Relaxed structures: InGa3P3Sb

In InGa3P3Sb, every P atom was replaced by N or As. Each began in the structure of InGa3P3Sb, and the atoms and the lattice relaxed within its symmetry.

InGa3P3Sb (Pm), relaxed in optPBE-vdW (VASP):
{"group": "Pm", "cell": {"a": 7.141, "b": 4.116, "c": 7.153, "beta": 109.66}, "sites": [["Ga", "1a", 0.5129, 0, 0.4847], ["Ga", "1a", 0.9976, 0, 0.0006], ["Ga", "1b", 0.5085, 0.5, 0.0191], ["In", "1b", 0.9797, 0.5, 0.4928], ["P", "1a", 0.3779, 0, 0.1258], ["P", "1a", 0.8653, 0, 0.636], ["P", "1b", 0.8708, 0.5, 0.1116], ["Sb", "1b", 0.3874, 0.5, 0.6294]]}

InGa3P3Sb (Pm), relaxed in SCAN0 (VASP):
{"group": "Pm", "cell": {"a": 6.978, "b": 4.026, "c": 7.001, "beta": 109.55}, "sites": [["Ga", "1a", 0.5125, 0, 0.4861], ["Ga", "1a", 0.9968, 0, 0.9992], ["Ga", "1b", 0.5078, 0.5, 0.0201], ["In", "1b", 0.9812, 0.5, 0.4918], ["P", "1a", 0.3771, 0, 0.1263], ["P", "1a", 0.8661, 0, 0.6348], ["P", "1b", 0.8704, 0.5, 0.1109], ["Sb", "1b", 0.3882, 0.5, 0.6309]]}

InGa3N3Sb (Pm), unstable to distortion according to a learned potential, relaxed in PBEsol (our DFT code):
{"group": "Pm", "cell": {"a": 6.124, "b": 3.271, "c": 6.662, "beta": 91.72}, "sites": [["Ga", "1a", 0.5206, 0, 0.5551], ["Ga", "1a", 0.888, 0, 0.9112], ["Ga", "1b", 0.0957, 0.5, 0.5575], ["In", "1b", 0.3988, 0.5, 0.9816], ["N", "1a", 0.2248, 0, 0.489], ["N", "1a", 0.582, 0, 0.8376], ["N", "1b", 0.0486, 0.5, 0.8591], ["Sb", "1b", 0.7415, 0.5, 0.3088]]}

InGa3N3Sb (Pm), unstable to distortion according to a learned potential, relaxed in HSE06 (our DFT code):
{"group": "Pm", "cell": {"a": 6.239, "b": 3.282, "c": 7.121, "beta": 97.68}, "sites": [["Ga", "1a", 0.5058, 0, 0.5646], ["Ga", "1a", 0.9098, 0, 0.8732], ["Ga", "1b", 0.0835, 0.5, 0.5583], ["In", "1b", 0.4293, 0.5, 0.9621], ["N", "1a", 0.2095, 0, 0.5155], ["N", "1a", 0.6018, 0, 0.8353], ["N", "1b", 0.0622, 0.5, 0.8505], ["Sb", "1b", 0.698, 0.5, 0.3405]]}

InGa3As3Sb (Pm), relaxed in PBEsol (our DFT code):
{"group": "Pm", "cell": {"a": 7.207, "b": 4.165, "c": 7.218, "beta": 109.51}, "sites": [["As", "1a", 0.3765, 0, 0.1251], ["As", "1a", 0.8661, 0, 0.6362], ["As", "1b", 0.8709, 0.5, 0.1113], ["Ga", "1a", 0.5082, 0, 0.4897], ["Ga", "1a", 0.9993, 0, 0.0013], ["Ga", "1b", 0.5054, 0.5, 0.0129], ["In", "1b", 0.9859, 0.5, 0.4944], ["Sb", "1b", 0.3878, 0.5, 0.6292]]}

InGa3As3Sb (Pm), relaxed in optPBE-vdW (VASP):
{"group": "Pm", "cell": {"a": 7.364, "b": 4.251, "c": 7.368, "beta": 109.52}, "sites": [["As", "1a", 0.3767, 0, 0.1254], ["As", "1a", 0.8658, 0, 0.6355], ["As", "1b", 0.8707, 0.5, 0.112], ["Ga", "1a", 0.5083, 0, 0.4903], ["Ga", "1a", 0.9989, 0, 0.001], ["Ga", "1b", 0.5055, 0.5, 0.0122], ["In", "1b", 0.9867, 0.5, 0.495], ["Sb", "1b", 0.3874, 0.5, 0.6288]]}

InGa3As3Sb (Pm), relaxed in SCAN0 (VASP):
{"group": "Pm", "cell": {"a": 7.143, "b": 4.141, "c": 7.163, "beta": 109.38}, "sites": [["As", "1a", 0.3766, 0, 0.1265], ["As", "1a", 0.8682, 0, 0.636], ["As", "1b", 0.87, 0.5, 0.1114], ["Ga", "1a", 0.5099, 0, 0.4921], ["Ga", "1a", 0.9992, 0, 0.0011], ["Ga", "1b", 0.5031, 0.5, 0.0111], ["In", "1b", 0.9858, 0.5, 0.4937], ["Sb", "1b", 0.3871, 0.5, 0.6281]]}

InGa3As3Sb (Pm), held on the lattice of InGa3P3Sb, relaxed in r2SCAN (our DFT code):
{"group": "Pm", "cell": {"a": 7.031, "b": 4.059, "c": 7.049, "beta": 109.65}, "sites": [["As", "1a", 0.3772, 0, 0.1247], ["As", "1a", 0.8665, 0, 0.6391], ["As", "1b", 0.8711, 0.5, 0.1095], ["Ga", "1a", 0.0017, 0, 0.0032], ["Ga", "1a", 0.5082, 0, 0.4893], ["Ga", "1b", 0.5051, 0.5, 0.0124], ["In", "1b", 0.9835, 0.5, 0.4932], ["Sb", "1b", 0.3867, 0.5, 0.6286]]}

InGa3As3Sb (Pm), held on the lattice of InGa3P3Sb, relaxed in PBEsol (our DFT code):
{"group": "Pm", "cell": {"a": 7.007, "b": 4.044, "c": 7.026, "beta": 109.63}, "sites": [["As", "1a", 0.3769, 0, 0.1242], ["As", "1a", 0.8663, 0, 0.6392], ["As", "1b", 0.8713, 0.5, 0.1093], ["Ga", "1a", 0.0023, 0, 0.0036], ["Ga", "1a", 0.5076, 0, 0.4884], ["Ga", "1b", 0.5055, 0.5, 0.0132], ["In", "1b", 0.9834, 0.5, 0.4928], ["Sb", "1b", 0.3867, 0.5, 0.6293]]}

InGa3As3Sb (Pm), held on the lattice of InGa3P3Sb, relaxed in HSE06 (our DFT code):
{"group": "Pm", "cell": {"a": 7.036, "b": 4.064, "c": 7.056, "beta": 109.64}, "sites": [["As", "1a", 0.3766, 0, 0.1243], ["As", "1a", 0.867, 0, 0.6385], ["As", "1b", 0.8711, 0.5, 0.1103], ["Ga", "1a", 0.0013, 0, 0.0032], ["Ga", "1a", 0.5081, 0, 0.4891], ["Ga", "1b", 0.5048, 0.5, 0.0124], ["In", "1b", 0.9843, 0.5, 0.4936], ["Sb", "1b", 0.3868, 0.5, 0.6286]]}
